Monoclinic CaBaHfZrO6 from first principles

This crystal was modelled from CaPbHf2O6 (Amm2; itself made from CaPbTi2O6 by substitution) by replacing Pb by Ba, then replacing 50% of the Hf by Zr in an ordered pattern.

Structure relaxed by r2SCAN in the program VASP. Also run on that structure: the hybrid PBE0@PBE (GPAW). Relaxed separately: PBEsol (VASP) and the machine-learned potential SevenNet-0.

Computing times, on virtual CPUs of a shared server
Method | k-points | One run
r2SCAN (VASP) | 6×4×4 | not given
r2SCAN (GPAW) | 6×4×4 | 11 min on 8 CPUs
PBEsol (VASP) | 6×4×4 | not given
TPSS (VASP) | 6×4×4 | not given
PBE0@PBE (GPAW) | 4×3×3 | 5.5 min on 4 CPUs
SevenNet-0 | n/a | under 1 s on 1 CPU
One run is the wall time to compute the 10-atom cell from scratch, at fixed geometry with those k-points, plus any analysis of its bands, orbitals and charges, which differs between methods.

A machine-learned potential finds that this structure, once disturbed, distorts and gains at least 9 meV per atom.

The crystal is monoclinic (Pm). Its primitive cell in POSCAR format:
CaBaHfZrO6
1.0
4.1258 0 0
0 4.0843 4.1885
0 -4.0797 4.1841
O Ca Zr Hf Ba
6 1 1 1 1
Direct
0.5 0.2175 0.8057
0.5 0.8085 0.2219
0 0.5406 0.0107
0 0.0109 0.5367
0.5 0.3062 0.3095
0.5 0.737 0.7342
0 0.9547 0.9559
0.5 0.4967 0.0092
0.5 0.0089 0.4989
0 0.511 0.5093

Ca has 8 O at 2.44 to 2.76 Å; Hf has 6 O at 2.02 to 2.19 Å; Zr has 6 O at 2.04 to 2.23 Å.

At 0 K, SevenNet-0 finds it unstable, with imaginary vibration at the zone centre (down to 36i cm⁻¹).

Property | r2SCAN | PBE0@PBE | PBEsol | SevenNet-0
Band gap (eV) | 4.09 | 6.09 | 3.51 | n/a
Formation energy (eV/atom) | −3.635 | n/a | −3.411 | −3.295
Volume per atom (Å³) | 14.10 | n/a | 13.90 | 14.59
Harmonic-mean electron mass (m_e) | 0.662 | n/a | 0.636 | n/a

In r2SCAN the gap is indirect; the valence edge is mainly O p; the conduction edge is mainly Zr d and Hf d.